Relaxed structures: MgCd4O5

In MgCd4O5, every Cd atom was replaced by Ca, Zn or Hg. Each began in the structure of MgCd4O5, and the atoms and the lattice relaxed within its symmetry.

MgCd4O5 (I4/m), relaxed in r2SCAN (our DFT code):
{"group": "I4/m", "cell": {"a": 7.315, "c": 4.623}, "sites": [["Cd", "8h", 0.0976, 0.7016, 0.5], ["Mg", "2a", 0, 0, 0], ["O", "2b", 0, 0, 0.5], ["O", "8h", 0.0878, 0.7193, 0]]}

MgCd4O5 (I4/m), relaxed in N12 (VASP):
{"group": "I4/m", "cell": {"a": 7.3, "c": 4.614}, "sites": [["Cd", "8h", 0.0973, 0.7016, 0.5], ["Mg", "2a", 0, 0, 0], ["O", "2b", 0, 0, 0.5], ["O", "8h", 0.0861, 0.7217, 0]]}

MgCa4O5 (I4/m), relaxed in PBEsol (our DFT code):
{"group": "I4/m", "cell": {"a": 7.372, "c": 4.701}, "sites": [["Ca", "8h", 0.1002, 0.703, 0.5], ["Mg", "2a", 0, 0, 0], ["O", "2b", 0, 0, 0.5], ["O", "8h", 0.0932, 0.7139, 0]]}

MgCa4O5 (I4/m), relaxed in N12 (VASP):
{"group": "I4/m", "cell": {"a": 7.343, "c": 4.687}, "sites": [["Ca", "8h", 0.1007, 0.7033, 0.5], ["Mg", "2a", 0, 0, 0], ["O", "2b", 0, 0, 0.5], ["O", "8h", 0.0926, 0.7152, 0]]}

MgCa4O5 (I4/m), relaxed in HSE06 (our DFT code):
{"group": "I4/m", "cell": {"a": 7.405, "c": 4.725}, "sites": [["Ca", "8h", 0.1006, 0.7034, 0.5], ["Mg", "2a", 0, 0, 0], ["O", "2b", 0, 0, 0.5], ["O", "8h", 0.0924, 0.7151, 0]]}

MgZn4O5 (I4/m), relaxed in PBEsol (our DFT code):
{"group": "I4/m", "cell": {"a": 6.73, "c": 4.254}, "sites": [["Mg", "2a", 0, 0, 0], ["O", "2b", 0, 0, 0.5], ["O", "8h", 0.0984, 0.7025, 0], ["Zn", "8h", 0.0976, 0.6996, 0.5]]}

MgZn4O5 (I4/m), relaxed in N12 (VASP):
{"group": "I4/m", "cell": {"a": 6.705, "c": 4.235}, "sites": [["Mg", "2a", 0, 0, 0], ["O", "2b", 0, 0, 0.5], ["O", "8h", 0.097, 0.7044, 0], ["Zn", "8h", 0.0976, 0.6998, 0.5]]}

MgZn4O5 (I4/m), relaxed in HSE06 (our DFT code):
{"group": "I4/m", "cell": {"a": 6.74, "c": 4.257}, "sites": [["Mg", "2a", 0, 0, 0], ["O", "2b", 0, 0, 0.5], ["O", "8h", 0.0977, 0.7032, 0], ["Zn", "8h", 0.0981, 0.6998, 0.5]]}

MgHg4O5 (I4/m), unstable to distortion according to a learned potential, relaxed in PBEsol (our DFT code):
{"group": "I4/m", "cell": {"a": 7.751, "c": 4.506}, "sites": [["Hg", "8h", 0.1022, 0.7097, 0.5], ["Mg", "2a", 0, 0, 0], ["O", "2b", 0, 0, 0.5], ["O", "8h", 0.051, 0.7305, 0]]}

MgHg4O5 (I4/m), unstable to distortion according to a learned potential, relaxed in N12 (VASP):
{"group": "I4/m", "cell": {"a": 7.871, "c": 4.458}, "sites": [["Hg", "8h", 0.103, 0.7121, 0.5], ["Mg", "2a", 0, 0, 0], ["O", "2b", 0, 0, 0.5], ["O", "8h", 0.0416, 0.7367, 0]]}

MgHg4O5 (I4/m), held on the lattice of MgCd4O5, relaxed in r2SCAN (our DFT code):
{"group": "I4/m", "cell": {"a": 7.315, "c": 4.623}, "sites": [["Hg", "8h", 0.0984, 0.7036, 0.5], ["Mg", "2a", 0, 0, 0], ["O", "2b", 0, 0, 0.5], ["O", "8h", 0.0696, 0.729, 0]]}

MgHg4O5 (I4/m), held on the lattice of MgCd4O5, relaxed in PBEsol (our DFT code):
{"group": "I4/m", "cell": {"a": 7.298, "c": 4.609}, "sites": [["Hg", "8h", 0.0982, 0.7038, 0.5], ["Mg", "2a", 0, 0, 0], ["O", "2b", 0, 0, 0.5], ["O", "8h", 0.07, 0.7274, 0]]}

MgHg4O5 (I4/m), held on the lattice of MgCd4O5, relaxed in N12 (VASP):
{"group": "I4/m", "cell": {"a": 7.301, "c": 4.613}, "sites": [["Hg", "8h", 0.0973, 0.7029, 0.5], ["Mg", "2a", 0, 0, 0], ["O", "2b", 0, 0, 0.5], ["O", "8h", 0.0702, 0.732, 0]]}

MgHg4O5 (I4/m), held on the lattice of MgCd4O5, relaxed in HSE06 (our DFT code):
{"group": "I4/m", "cell": {"a": 7.315, "c": 4.62}, "sites": [["Hg", "8h", 0.0991, 0.7039, 0.5], ["Mg", "2a", 0, 0, 0], ["O", "2b", 0, 0, 0.5], ["O", "8h", 0.069, 0.728, 0]]}
